Relaxed structures: KY2AgO4

Biaxial strain was applied to KY2AgO4 in the (010) plane. Positive strain is tensile. Indices refer to the conventional cell of the ordered crystal (C2/m). On the hexagonal axes of the simpler crystal in which K and Ag aren't told apart, (010) is of the type {11-20}. The atoms and the rest of the lattice relaxed, so that the only stress is the imposed one.

KY2AgO4 (C2/m), -0.8% biaxial strain in the (010) plane, relaxed in PBEsol (VASP):
{"group": "C2/m", "cell": {"a": 11.688, "b": 3.445, "c": 5.919, "beta": 100.19}, "sites": [["Ag", "2a", 0, 0, 0], ["K", "2d", 0, 0.5, 0.5], ["O", "4i", 0.1518, 0.5, 0.8833], ["O", "4i", 0.1542, 0, 0.3809], ["Y", "4i", 0.2468, 0.5, 0.2466]]}

KY2AgO4 (C2/m), -1.6% biaxial strain in the (010) plane, relaxed in PBEsol (VASP):
{"group": "C2/m", "cell": {"a": 11.594, "b": 3.464, "c": 5.871, "beta": 100.19}, "sites": [["Ag", "2a", 0, 0, 0], ["K", "2d", 0, 0.5, 0.5], ["O", "4i", 0.1516, 0.5, 0.8823], ["O", "4i", 0.1534, 0, 0.3797], ["Y", "4i", 0.247, 0.5, 0.2467]]}

KY2AgO4 (C2/m), -2.4% biaxial strain in the (010) plane, relaxed in PBEsol (VASP):
{"group": "C2/m", "cell": {"a": 11.5, "b": 3.483, "c": 5.824, "beta": 100.19}, "sites": [["Ag", "2a", 0, 0, 0], ["K", "2d", 0, 0.5, 0.5], ["O", "4i", 0.1515, 0.5, 0.8812], ["O", "4i", 0.1525, 0, 0.3785], ["Y", "4i", 0.2472, 0.5, 0.2468]]}

KY2AgO4 (C2/m), -2.4% biaxial strain in the (010) plane, other dimensions held, relaxed in PBEsol (VASP):
{"group": "C2/m", "cell": {"a": 11.5, "b": 3.428, "c": 5.824, "beta": 100.19}, "sites": [["Ag", "2a", 0, 0, 0], ["K", "2d", 0, 0.5, 0.5], ["O", "4i", 0.1505, 0.5, 0.8818], ["O", "4i", 0.1523, 0, 0.3797], ["Y", "4i", 0.2471, 0.5, 0.2468]]}
